Tetragonal SnZn3Se4 from first principles

SnZn3Se4 was built from SnZn3S4 (P4/mmm; itself made from Pb3SnTe4 by substitution) by replacing S by Se.

PBE: plane-wave DFT (VASP), gave the structure
PET-OMat-S: machine-learned potential, relaxed for itself

Computing times, on virtual CPUs of a shared server
Method | k-points | One run
PBE (VASP) | 9×9×4 | 2.4 min on 1 CPU
LAK (VASP) | 9×9×4 | 7 min on 4 CPUs
PET-OMat-S | n/a | under 1 s on 1 CPU
One run is the wall time to compute the 8-atom cell from scratch, at fixed geometry with those k-points, plus any analysis of its bands, orbitals and charges, which differs between methods.

A machine-learned potential finds that this structure, once disturbed, distorts and gains at least 133 meV per atom. The density of states is a broadened average over interpolated bands, and can be 20% or more from the value at the Fermi level itself. In a related crystal, the density of states at E_F still moved on a denser k-mesh.

The crystal is tetragonal (P4/mmm). Its primitive cell in POSCAR format:
SnZn3Se4
1.0
3.9567 0 0
0 3.9567 0
0 0 11.0067
Se Zn Sn
4 3 1
Direct
0 0 0.2621
0.5 0.5 0
0 0 0.7379
0.5 0.5 0.5
0.5 0.5 0.736
0 0 0.5
0.5 0.5 0.264
0 0 0

Property | Method and value
Formation energy (eV/atom) | PBE gives −0.368, PET-OMat-S gives −0.369
Volume per atom (Å³) | PBE gives 21.54, PET-OMat-S gives 21.58
Density of states at E_F (states/eV per atom) | PBE gives 0.21

It has no band gap in PBE.

At 0 K, PET-OMat-S finds it unstable, with imaginary vibration at the zone centre (down to 88i cm⁻¹).